Relaxed structures: RhCoCuAl3

Films of RhCoCuAl3 with (010) faces were cut to different thicknesses. Each has the bulk's composition, and bare surfaces. Indices refer to the conventional cell of the ordered crystal (Amm2). The in-plane lattice was held at the bulk's, and all atoms relaxed.

RhCoCuAl3 (Amm2), relaxed in PBEsol:
{"group": "Amm2", "cell": {"a": 2.887, "b": 4.15, "c": 12.497}, "sites": [["Al", "2a", 0, 0, 0.3327], ["Al", "2a", 0, 0, 0.6751], ["Al", "2a", 0, 0, 0.9927], ["Co", "2b", 0.5, 0, 0.8348], ["Cu", "2b", 0.5, 0, 0.5022], ["Rh", "2b", 0.5, 0, 0.1624]]}

The (010) surface of RhCoCuAl3 (Amm2), 4.1 Å film, relaxed in r2SCAN:
12
Lattice="12.502 0 0 0 2.8944 0 0 0 15.0731" pbc="T T F"
Al 6.158 0.001 6.303
Al 2.24 0.001 6.453
Al 10.361 0.001 6.466
Cu 0.014 1.448 6.58
Rh 8.253 1.448 6.589
Co 4.23 1.448 6.679
Co 10.481 1.448 8.394
Rh 2.002 1.448 8.484
Cu 6.265 1.448 8.493
Al 4.11 0.001 8.607
Al 8.491 0.001 8.62
Al 12.409 0.001 8.77

The (010) surface of RhCoCuAl3 (Amm2), 4.1 Å film, relaxed in PBEsol:
12
Lattice="12.4965 0 0 0 2.8873 0 0 0 15.0731" pbc="T T F"
Al 6.156 0.001 6.283
Al 2.25 0.001 6.446
Al 10.346 0.001 6.449
Cu 0.013 1.444 6.59
Rh 8.239 1.445 6.598
Co 4.237 1.444 6.691
Co 10.485 1.445 8.382
Rh 1.991 1.444 8.475
Cu 6.262 1.445 8.483
Al 4.098 0.001 8.624
Al 8.498 0.001 8.627
Al 12.404 0.001 8.79

The (010) surface of RhCoCuAl3 (Amm2), 6.2 Å film, relaxed in r2SCAN:
18
Lattice="12.502 0 0 0 2.8944 0 0 0 17.1461" pbc="T T F"
Al 6.166 0.001 6.267
Al 2.242 0.001 6.427
Al 10.366 0.001 6.507
Cu 0.026 1.448 6.506
Rh 8.254 1.448 6.616
Co 4.23 1.448 6.674
Al 4.121 0.001 8.573
Al 8.445 0.001 8.573
Al 12.423 0.001 8.573
Rh 1.993 1.448 8.573
Cu 6.23 1.448 8.573
Co 10.487 1.448 8.573
Co 4.23 1.448 10.472
Rh 8.254 1.448 10.53
Al 10.366 0.001 10.64
Cu 0.026 1.448 10.64
Al 2.242 0.001 10.719
Al 6.166 0.001 10.88

The (010) surface of RhCoCuAl3 (Amm2), 6.2 Å film, relaxed in PBEsol:
18
Lattice="12.4965 0 0 0 2.8873 0 0 0 17.1461" pbc="T T F"
Al 6.164 0.001 6.263
Al 2.245 0.001 6.428
Al 10.358 0.001 6.506
Cu 0.03 1.445 6.506
Rh 8.244 1.445 6.616
Co 4.232 1.445 6.677
Al 4.122 0.001 8.573
Al 8.439 0.001 8.573
Al 12.414 0.001 8.573
Rh 1.986 1.445 8.573
Cu 6.232 1.445 8.573
Co 10.482 1.445 8.573
Co 4.232 1.445 10.469
Rh 8.244 1.445 10.53
Al 10.358 0.001 10.64
Cu 0.03 1.445 10.641
Al 2.245 0.001 10.718
Al 6.164 0.001 10.884

The (010) surface of RhCoCuAl3 (Amm2), 8.3 Å film, relaxed in r2SCAN:
24
Lattice="12.502 0 0 0 2.8944 0 0 0 19.2192" pbc="T T F"
Al 6.154 0.001 6.272
Cu 0.054 1.449 6.444
Al 2.257 0.001 6.491
Al 10.385 0.001 6.459
Rh 8.272 1.449 6.516
Co 4.234 1.449 6.768
Al 8.435 0.001 8.471
Al 12.419 0.001 8.475
Cu 6.237 1.449 8.563
Co 10.471 1.449 8.551
Al 4.112 0.001 8.666
Rh 1.982 1.449 8.696
Rh 8.233 1.449 10.523
Al 10.363 0.001 10.553
Al 2.184 0.001 10.748
Al 6.168 0.001 10.744
Co 4.22 1.449 10.668
Cu 12.488 1.449 10.656
Co 10.485 1.449 12.451
Al 8.508 0.001 12.728
Rh 2.021 1.449 12.703
Al 4.134 0.001 12.76
Cu 6.305 1.449 12.775
Al 12.405 0.001 12.947

The (010) surface of RhCoCuAl3 (Amm2), 8.3 Å film, relaxed in PBEsol:
24
Lattice="12.4965 0 0 0 2.8873 0 0 0 19.2192" pbc="T T F"
Al 6.153 0.001 6.27
Cu 0.058 1.445 6.447
Al 2.263 0.001 6.494
Al 10.376 0.001 6.453
Rh 8.262 1.445 6.516
Co 4.238 1.445 6.779
Al 8.429 0.001 8.475
Al 12.408 0.001 8.482
Co 10.464 1.445 8.546
Cu 6.241 1.445 8.559
Al 4.112 0.001 8.677
Rh 1.975 1.445 8.694
Al 10.36 0.001 10.542
Rh 8.224 1.445 10.525
Al 2.181 0.001 10.744
Al 6.16 0.001 10.737
Co 4.216 1.445 10.673
Cu 12.489 1.445 10.661
Co 10.486 1.445 12.44
Al 8.511 0.001 12.725
Rh 2.014 1.445 12.703
Al 4.128 0.001 12.766
Cu 6.306 1.445 12.772
Al 12.401 0.001 12.95

The (010) surface of RhCoCuAl3 (Amm2), 10.4 Å film, relaxed in r2SCAN:
30
Lattice="12.502 0 0 0 2.8944 0 0 0 21.2922" pbc="T T F"
Al 6.176 0.002 6.267
Al 2.256 0.002 6.422
Al 10.387 0.002 6.52
Cu 0.045 1.449 6.463
Rh 8.282 1.449 6.586
Co 4.234 1.449 6.692
Al 8.439 0.002 8.548
Al 12.417 0.002 8.508
Cu 6.247 1.449 8.531
Al 4.131 0.002 8.598
Rh 2.004 1.449 8.599
Co 10.462 1.449 8.639
Al 2.157 0.002 10.646
Al 6.15 0.002 10.646
Al 10.39 0.002 10.646
Co 4.185 1.449 10.646
Rh 8.243 1.449 10.646
Cu 12.497 1.449 10.646
Al 4.131 0.002 12.694
Al 8.439 0.002 12.744
Rh 2.004 1.449 12.693
Co 10.462 1.449 12.653
Al 12.417 0.002 12.784
Cu 6.247 1.449 12.761
Co 4.234 1.449 14.6
Rh 8.282 1.449 14.707
Al 10.387 0.002 14.772
Cu 0.045 1.449 14.83
Al 2.256 0.002 14.87
Al 6.176 0.002 15.026

The (010) surface of RhCoCuAl3 (Amm2), 10.4 Å film, relaxed in PBEsol:
30
Lattice="12.4965 0 0 0 2.8873 0 0 0 21.2922" pbc="T T F"
Al 6.176 0.002 6.257
Al 2.265 0.002 6.419
Al 10.379 0.002 6.517
Cu 0.053 1.445 6.458
Rh 8.273 1.445 6.591
Co 4.241 1.445 6.703
Al 12.406 0.002 8.508
Cu 6.251 1.445 8.52
Al 4.127 0.002 8.608
Al 8.439 0.002 8.555
Rh 1.994 1.445 8.596
Co 10.458 1.445 8.644
Al 2.155 0.002 10.646
Al 6.138 0.002 10.646
Al 10.38 0.002 10.646
Co 4.179 1.445 10.646
Rh 8.223 1.445 10.646
Cu 12.495 1.445 10.646
Co 10.458 1.445 12.648
Al 4.127 0.002 12.684
Al 8.439 0.002 12.737
Rh 1.994 1.445 12.696
Al 12.406 0.002 12.784
Cu 6.251 1.445 12.772
Co 4.241 1.445 14.589
Rh 8.273 1.445 14.702
Al 10.379 0.002 14.776
Cu 0.053 1.445 14.834
Al 2.265 0.002 14.873
Al 6.176 0.002 15.035
